Crystal record: La2Pd2Si (Immm)

The starting structure is a calculated one from the Alexandria database (agm005932751).

How was it computed?
The DFT code relaxed the cell in r2SCAN, with the DFT code's soft PAW datasets, plane waves to 500 eV, Gaussian smearing of 0.1 eV. A copy was also relaxed with PBEsol.

Computing times, on virtual CPUs of a shared AMD EPYC server
Method | k-points | One run
r2SCAN | 10×10×10 | 88 s on 1 CPU
PBEsol | 10×10×10 | 63 s on 1 CPU
r2SCAN+SOC | 10×10×10 | 2.3 min on 2 CPUs
HSE06 | 8×8×8 | 77 s on 6 CPUs
PBEsol+DMFT (w2dynamics) | 10×10×10 | not given
One run is the wall time to compute the 5-atom cell from scratch, at fixed geometry with those k-points, plus any analysis of its bands, orbitals and charges, which differs between methods. DMFT's k-points and times are for primitive cells, which can have fewer atoms, and one run covers its bands and all the iterations of its loop.

The plasma energy is the unscreened one, from the bands' slopes on the Fermi surface, which was sampled on a fine grid of its own, and not on the k-mesh. It is not the plasmon's energy, which is shifted by transitions between bands. Among metals that have been measured, Drude fits to optical data mostly come within 10% of such values for simple and noble metals. They are up to about 40% lower for transition metals and their compounds, and lower still for strongly correlated ones. The mean over directions is a root mean square. The resistivity is only the part that phonons cause in a perfect, ordered crystal, by the Boltzmann equation with harmonic phonons and no thermal expansion. In tests, half of 74 compounds measured 1.1 to 2 times r2SCAN's value, or 1.2 to 2.1 times PBEsol's, in part from their defects. A quarter measured more, carbides often several times as much, and a few about a third less than was computed. The mean over directions is the inverse of the mean conductivity, and is near a polycrystal's value.

Where are the atoms?
The crystal is orthorhombic (Immm). Its primitive cell in extended XYZ format, in Å:
5
Lattice="-2.2638 2.8372 4.3415 2.2638 -2.8372 4.3415 2.2638 2.8372 -4.3415" pbc="T T T"
Si 2.264 0 0
Pd 0 1.442 0
Pd 0 4.233 0
La 0 0 2.61
La 0 0 6.073

What does the calculation predict?
Method | Formation energy (eV/atom) | Volume per atom (Å³) | Resistivity from phonons at 300 K (mean over directions), in μΩ cm | Drude plasma energy (mean over directions), in eV
r2SCAN | −0.878 | 22.31 | 49.7 | 2.66
PBEsol | −0.845 | 21.51 | 46.3 | 2.80

It has no band gap in r2SCAN. It has none in HSE06 either. Dynamical mean-field theory (PBEsol+DMFT in w2dynamics; U = 5.1 eV and J = 0.7 eV on Pd d; no 4f states) describes the paramagnet at 600 K. Such results depend on U and J. The paramagnet is a Fermi liquid. It has a mass enhancement of 1.0 and no large unscreened d moment.

What is known of its stability?
At 0 K, r2SCAN finds no imaginary vibration in a supercell of 320 atoms.